Relaxed structures: Sc6OsTe2

In Sc6OsTe2, one Te atom in 6 was replaced by P, Br or I. All runs used one cell of 27 atoms, in which the atoms and the lattice relaxed.

Sc6OsTe2 (P-62m), relaxed in r2SCAN:
{"group": "P-62m", "cell": {"a": 7.712, "c": 3.883}, "sites": [["Os", "1b", 0, 0, 0.5], ["Sc", "3f", 0, 0.2379, 0], ["Sc", "3g", 0, 0.6164, 0.5], ["Te", "2c", "1/3", "2/3", 0]]}

Sc6OsTe2 (started in P-62m), relaxed in PBEsol:
{"group": "P31m", "cell": {"a": 7.643, "c": 3.812}, "sites": [["Os", "1a", 0, 0, 0.9999], ["Sc", "3c", 0, 0.386, 0], ["Sc", "3c", 0, 0.7602, 0.5], ["Te", "2b", "1/3", "2/3", 0.5001]]}

P substituting for Te in Sc6OsTe2 (P-62m), 1 in 6, relaxed in r2SCAN:
{"group": "R3", "cell": {"a": 13.192, "c": 11.74}, "sites": [["Os", "9b", 0.013, 0.6982, 0.333], ["P", "3a", 0, 0, 0.1578], ["Sc", "9b", 0.0755, 0.5895, 0.501], ["Sc", "9b", 0.0761, 0.829, 0.1502], ["Sc", "9b", 0.0771, 0.5856, 0.1841], ["Sc", "9b", 0.1863, 0.0688, 0.3199], ["Sc", "9b", 0.1898, 0.0647, 0.0043], ["Sc", "9b", 0.202, 0.4552, 0.3403], ["Te", "3a", 0, 0, 0.508], ["Te", "3a", 0, 0, 0.8329], ["Te", "9b", 0.0003, 0.3321, 0.1677]]}

P substituting for Te in Sc6OsTe2 (P-62m), 1 in 6, relaxed in PBEsol:
{"group": "R3", "cell": {"a": 13.074, "c": 11.505}, "sites": [["Os", "9b", 0.0086, 0.6902, 0.3331], ["P", "3a", 0, 0, 0.1592], ["Sc", "9b", 0.0767, 0.5883, 0.4993], ["Sc", "9b", 0.0772, 0.8313, 0.1536], ["Sc", "9b", 0.0783, 0.5854, 0.1818], ["Sc", "9b", 0.1881, 0.0682, 0.3228], ["Sc", "9b", 0.191, 0.0653, 0.0046], ["Sc", "9b", 0.2018, 0.4567, 0.3378], ["Te", "3a", 0, 0, 0.5075], ["Te", "3a", 0, 0, 0.8326], ["Te", "9b", 0.001, 0.3341, 0.8339]]}

Br substituting for Te in Sc6OsTe2 (P-62m), 1 in 6, relaxed in r2SCAN:
{"group": "R3", "cell": {"a": 13.363, "c": 11.59}, "sites": [["Br", "3a", 0, 0, 0.1659], ["Os", "9b", 0.0053, 0.6608, 0.667], ["Sc", "9b", 0.0773, 0.8235, 0.4991], ["Sc", "9b", 0.0789, 0.8257, 0.8286], ["Sc", "9b", 0.0796, 0.8275, 0.1728], ["Sc", "9b", 0.1999, 0.4538, 0.006], ["Sc", "9b", 0.2021, 0.4613, 0.3323], ["Sc", "9b", 0.2043, 0.459, 0.6621], ["Te", "3a", 0, 0, 0.4967], ["Te", "3a", 0, 0, 0.8329], ["Te", "9b", 0.0007, 0.3347, 0.5003]]}

Br substituting for Te in Sc6OsTe2 (P-62m), 1 in 6, relaxed in PBEsol:
{"group": "R3", "cell": {"a": 13.237, "c": 11.341}, "sites": [["Br", "3a", 0, 0, 0.167], ["Os", "9b", 0.0006, 0.6654, 0.6666], ["Sc", "9b", 0.079, 0.8263, 0.4991], ["Sc", "9b", 0.0795, 0.8287, 0.168], ["Sc", "9b", 0.0799, 0.5859, 0.4996], ["Sc", "9b", 0.202, 0.4594, 0.0019], ["Sc", "9b", 0.2028, 0.4605, 0.6652], ["Sc", "9b", 0.2036, 0.4614, 0.333], ["Te", "3a", 0, 0, 0.4977], ["Te", "3a", 0, 0, 0.8348], ["Te", "9b", 0.0002, 0.3331, 0.5001]]}

I substituting for Te in Sc6OsTe2 (P-62m), 1 in 6, relaxed in r2SCAN:
{"group": "R3", "cell": {"a": 13.396, "c": 11.621}, "sites": [["I", "3a", 0, 0, 0.1672], ["Os", "9b", 0.0085, 0.684, 0.6665], ["Sc", "9b", 0.0772, 0.5886, 0.8348], ["Sc", "9b", 0.0773, 0.8252, 0.4901], ["Sc", "9b", 0.0785, 0.5852, 0.5091], ["Sc", "9b", 0.2002, 0.4615, 0.0004], ["Sc", "9b", 0.2012, 0.4542, 0.6689], ["Sc", "9b", 0.2025, 0.0776, 0.6633], ["Te", "3a", 0, 0, 0.4953], ["Te", "3a", 0, 0, 0.8379], ["Te", "9b", 0.0007, 0.3318, 0.5]]}

I substituting for Te in Sc6OsTe2 (P-62m), 1 in 6, relaxed in PBEsol:
{"group": "R3", "cell": {"a": 13.28, "c": 11.369}, "sites": [["I", "3a", 0, 0, 0.8337], ["Os", "9b", 0.0025, 0.6635, 0.9999], ["Sc", "9b", 0.079, 0.5867, 0.5011], ["Sc", "9b", 0.0793, 0.8269, 0.1623], ["Sc", "9b", 0.0801, 0.5858, 0.1701], ["Sc", "9b", 0.2018, 0.4603, 0.6675], ["Sc", "9b", 0.2023, 0.4581, 0.3332], ["Sc", "9b", 0.2036, 0.0758, 0.3324], ["Te", "3a", 0, 0, 0.1645], ["Te", "3a", 0, 0, 0.5021], ["Te", "9b", 0.0002, 0.3327, 0.1667]]}
